Relaxed structures: Hf3Ti2Ge3

In Hf3Ti2Ge3, every Hf atom was replaced by V, Zr or Nb. Each began in the structure of Hf3Ti2Ge3, and the atoms and the lattice relaxed within its symmetry.

V3Ti2Ge3 (P63/mcm), held on the lattice of Hf3Ti2Ge3, spin-polarized, relaxed in PBEsol (Quantum ESPRESSO):
{"group": "P6_3/mcm", "cell": {"a": 7.753, "c": 5.284}, "sites": [["Ge", "6g", 0, 0.3781, 0.25], ["Ti", "4d", "1/3", "2/3", 0], ["V", "6g", 0, 0.2707, 0.75]]}
